Relaxed structures: Nb2CS2

A uniaxial stress strained a sheet of Nb2CS2 along a shortest lattice vector. Positive strain is tensile. The atoms and the rest of the lattice relaxed, so that the only stress is the imposed one.

A sheet of Nb2CS2, +1% uniaxial strain along a shortest lattice vector, relaxed in LDA (VASP):
5
Lattice="3.2574 0 0 -1.6287 2.7861 0 0 0 18.6485" pbc="T T F"
S 1.629 0.938 6.523
Nb 0 1.859 8.146
C 0 0 9.324
Nb 1.629 0.927 10.503
S 0 1.848 12.126

A sheet of Nb2CS2, +2% uniaxial strain along a shortest lattice vector, relaxed in LDA (VASP):
5
Lattice="3.2897 0 0 -1.6448 2.7801 0 0 0 18.6485" pbc="T T F"
S 1.645 0.944 6.532
Nb 0 1.856 8.149
C 0 0 9.324
Nb 1.645 0.924 10.5
S 0 1.836 12.117

A sheet of Nb2CS2, +3% uniaxial strain along a shortest lattice vector, relaxed in LDA (VASP):
5
Lattice="3.3219 0 0 -1.661 2.7746 0 0 0 18.6485" pbc="T T F"
S 1.661 0.95 6.541
Nb 0 1.853 8.152
C 0 0 9.324
Nb 1.661 0.921 10.497
S 0 1.824 12.108

A sheet of Nb2CS2, +3% uniaxial strain along a shortest lattice vector, other dimensions held, relaxed in LDA (VASP):
5
Lattice="3.3219 0 0 -1.661 2.7931 0 0 0 18.6485" pbc="T T F"
S 1.661 0.952 6.548
Nb 0 1.864 8.154
C 0 0 9.324
Nb 1.661 0.929 10.494
S 0 1.841 12.1
